Relaxed structures: HfZr2TiO8

In HfZr2TiO8, every Ti atom was replaced by Si, Ge or Nb. Each began in the structure of HfZr2TiO8, and the atoms and the lattice relaxed within its symmetry.

HfZr2TiO8 (R-3m), unstable to distortion according to a learned potential, relaxed in PBEsol (VASP):
{"group": "R-3m", "cell": {"a": 3.545, "c": 34.205}, "sites": [["Hf", "3b", 0, 0, 0.5], ["O", "6c", 0, 0, 0.0589], ["O", "6c", 0, 0, 0.1878], ["O", "6c", 0, 0, 0.3158], ["O", "6c", 0, 0, 0.436], ["Ti", "3a", 0, 0, 0], ["Zr", "6c", 0, 0, 0.2527]]}

HfZr2GeO8 (R-3m), unstable to distortion according to a learned potential, relaxed in PBEsol (VASP):
{"group": "R-3m", "cell": {"a": 3.536, "c": 34.418}, "sites": [["Ge", "3a", 0, 0, 0], ["Hf", "3b", 0, 0, 0.5], ["O", "6c", 0, 0, 0.0579], ["O", "6c", 0, 0, 0.1878], ["O", "6c", 0, 0, 0.3158], ["O", "6c", 0, 0, 0.4361], ["Zr", "6c", 0, 0, 0.2527]]}

HfZr2SiO8 (R-3m), held on the lattice of HfZr2TiO8, relaxed in PBEsol (VASP):
{"group": "R-3m", "cell": {"a": 3.545, "c": 34.205}, "sites": [["Hf", "3b", 0, 0, 0.5], ["O", "6c", 0, 0, 0.0528], ["O", "6c", 0, 0, 0.1887], ["O", "6c", 0, 0, 0.3183], ["O", "6c", 0, 0, 0.4333], ["Si", "3a", 0, 0, 0], ["Zr", "6c", 0, 0, 0.2563]]}
